Al2B2P3Sb (P3m1)

This crystal was derived from Al2B2P3As (P3m1; itself made from BP by substitution) by replacing As by Sb.

Method
r2SCAN: meta-GGA DFT (our DFT code), gave the structure
PBEsol: plane-wave DFT (our DFT code), relaxed for itself

Computing times, on virtual CPUs of a shared AMD EPYC server
Method | k-points | One run
r2SCAN (our DFT code) | 12×12×3 | 52 s on 1 CPU
r2SCAN (VASP) | 12×12×3 | not given
PBEsol (our DFT code) | 12×12×3 | 25 s on 1 CPU
r2SCAN+SOC (our DFT code) | 12×12×3 | 84 s on 1 CPU
OFR2 (VASP) | 12×12×3 | not given
HISS+SOC (our DFT code) | 6×6×2 | 4.1 min on 4 CPUs
HSE06 (our DFT code) | 10×10×3 | 66 s on 4 CPUs
RPA@r2SCAN (VASP) | n/a | not given
One run is the wall time to compute the 8-atom cell from scratch, at fixed geometry with those k-points, plus any analysis of its bands, orbitals and charges, which differs between methods. The RPA's time for a cell covers about twenty starts of its program, on the primitive cell and several k-meshes, which count as one run.

An atom moved by 0.9 Å as the cell relaxed, so its bonds may not be those that it was built with. The cell's proportions changed by 32% as it relaxed. A machine-learned potential finds that this structure, once disturbed, distorts and gains at least 31 meV per atom. The formation energy's elemental references include orthorhombic P. The density of states is a broadened average over interpolated bands, and can be 20% or more from the value at the Fermi level itself.

Structure
data_Al2B2P3Sb
_symmetry_space_group_name_H-M 'P3m1'
_symmetry_Int_Tables_number 156
_cell_length_a 3.273
_cell_length_b 3.273
_cell_length_c 15.141
_cell_angle_alpha 90
_cell_angle_beta 90
_cell_angle_gamma 120
loop_
_atom_site_label
_atom_site_fract_x
_atom_site_fract_y
_atom_site_fract_z
B1 0.6667 0.3333 0.7292
B2 0.3333 0.6667 0.5543
Al1 0.6667 0.3333 0.3502
Al2 0.3333 0.6667 0.9429
P1 0.6667 0.3333 0.5112
P2 0.6667 0.3333 0.859
P3 0.3333 0.6667 0.6861
Sb1 0.3333 0.6667 0.1172

Properties
Formation energy (eV/atom): r2SCAN gives −0.081, PBEsol gives −0.074
Volume per atom (Å³): r2SCAN gives 17.56, PBEsol gives 16.59
Density of states at E_F (states/eV per atom): r2SCAN gives 0.19, PBEsol gives 0.18
Highest phonon at Γ (cm⁻¹): PBEsol gives 746

It has no band gap in r2SCAN. It has none in HSE06 either.

Stability
At 0 K, PBEsol finds it unstable against strain. The RPA's numerical error is about 5 meV per atom in a crystal with a clear gap and 15 in one without, or at times three times that, so it doesn't resolve smaller differences. In RPA@r2SCAN (VASP), at the r2SCAN geometry, this crystal's formation energy from the elements is −0.122 eV/atom.